Orthorhombic NbVN2 from first principles

This crystal was built from NbVN2 (Imm2; itself made from NbN by substitution) by rearranging the V and Nb atoms into a pattern of space group Fdd2.

The geometry is from r2SCAN (VASP, 520 eV cutoff) under symmetry constraints. Single-point runs followed with WC (Quantum ESPRESSO). Values from PBEsol (VASP) and the machine-learned potential PET-OMat-S follow a separate relaxation.

Computing times, on virtual CPUs of a shared Intel Xeon server
Method | k-points | One run
r2SCAN (VASP) | 7×7×7 | not given
PBEsol (VASP) | 7×7×7 | not given
WC (Quantum ESPRESSO) | 7×7×7 | 5 min on 16 CPUs
MS2 (VASP) | 7×7×7 | not given
PET-OMat-S | n/a | under 1 s on 1 CPU
One run is the wall time to compute the 16-atom cell from scratch, at fixed geometry with those k-points, plus any analysis of its bands, orbitals and charges, which differs between methods.

The density of states is a broadened average over interpolated bands, and can be 20% or more from the value at the Fermi level itself.

The crystal is orthorhombic, Fdd2 (No. 43), with a = 5.703 Å, b = 11.063 Å, c = 9.907 Å. Its sites are N 8a (0, 0, 0.454), 8a (0, 0, 0.958), 16b (0.006, 0.2469, 0.457); V 16b (0.249, 0.1272, 0.541); Nb 16b (0.251, 0.1228, 0.040).

Method | Formation energy (eV/atom) | Volume per atom (Å³) | Bulk modulus (GPa) | Density of states within 0.4 eV of E_F (states/eV per atom)
r2SCAN | −1.328 | 9.77 | n/a | 0.18
PBEsol | −1.334 | 9.57 | n/a | 0.22
PET-OMat-S | −1.129 | 9.94 | 322 | n/a
WC | n/a | n/a | n/a | 0.22

It has no band gap in r2SCAN, and the states at the Fermi level are mainly V d and Nb d.

At 0 K, PET-OMat-S finds no imaginary vibration at the zone centre. In r2SCAN another ordering, of space group Imm2, lies 9 meV/atom lower.